Orthorhombic Mg2Ni2Al from first principles

This crystal was derived from Ca2Ni2Al (Immm) by replacing Ca by Mg.

Method
Structure relaxed by r2SCAN in the program VASP. Also run on that structure: RPA@r2SCAN (VASP). Relaxed separately: the machine-learned potential MACE-MPA-0 and BEEF-vdW (VASP).

Computing times, on virtual CPUs of a shared Intel Xeon server
Method | k-points | One run
r2SCAN (VASP) | 11×11×11 | not given
BEEF-vdW (VASP) | 11×11×11 | not given
RPA@r2SCAN (VASP) | n/a | not given
MACE-MPA-0 | n/a | under 1 s on 1 CPU
PBEsol+DMFT (w2dynamics) | 10×10×10 | 5.4 min on 8 CPUs
One run is the wall time to compute the 5-atom cell from scratch, at fixed geometry with those k-points, plus any analysis of its bands, orbitals and charges, which differs between methods. The RPA's time for a cell covers about twenty starts of its program, on the primitive cell and several k-meshes, which count as one run. DMFT's k-points and times are for primitive cells, which can have fewer atoms, and one run covers its bands and all the iterations of its loop.

The properties listed below are for a state with no moment on Ni. The RPA's numerical error is about 5 meV per atom in a crystal with a clear gap and 15 in one without, or at times three times that, so it doesn't resolve smaller differences. Its formation energies count from magnetic elements whose own energies can be 0.1 to 0.2 eV per atom off. BEEF-vdW is a GGA with nonlocal correlation for dispersion forces, fitted with surface chemistry in mind. The density of states is a broadened average over interpolated bands, and can be 20% or more from the value at the Fermi level itself.

Properties
Method | Formation energy (eV/atom) | Volume per atom (Å³) | Bulk modulus (GPa) | Density of states at E_F (states/eV per atom)
r2SCAN | −0.287 | 15.07 | n/a | 0.42
RPA@r2SCAN | −0.276 | n/a | n/a | n/a
MACE-MPA-0 | −0.318 | 15.57 | 81 | n/a
BEEF-vdW | −0.309 | 15.68 | n/a | 0.46

It has no band gap in r2SCAN, and the states at the Fermi level are mainly Ni d. Dynamical mean-field theory (PBEsol+DMFT in w2dynamics; U = 8.5 eV and J = 0.93 eV on Ni d) describes the paramagnet at 600 K. Such results depend on U and J. The paramagnet is a Fermi liquid. It has a mass enhancement of 1.1 and no large unscreened d moment.

Stability
At 0 K, MACE-MPA-0 finds no imaginary vibration in a supercell of 40 atoms.

Structure
data_Mg2Ni2Al
_symmetry_space_group_name_H-M 'Immm'
_symmetry_Int_Tables_number 71
_cell_length_a 3.826
_cell_length_b 5.109
_cell_length_c 7.709
_cell_angle_alpha 90
_cell_angle_beta 90
_cell_angle_gamma 90
loop_
_atom_site_label
_atom_site_fract_x
_atom_site_fract_y
_atom_site_fract_z
Al1 0.5 0 0
Mg1 0 0 0.3015
Ni1 0 0.2663 0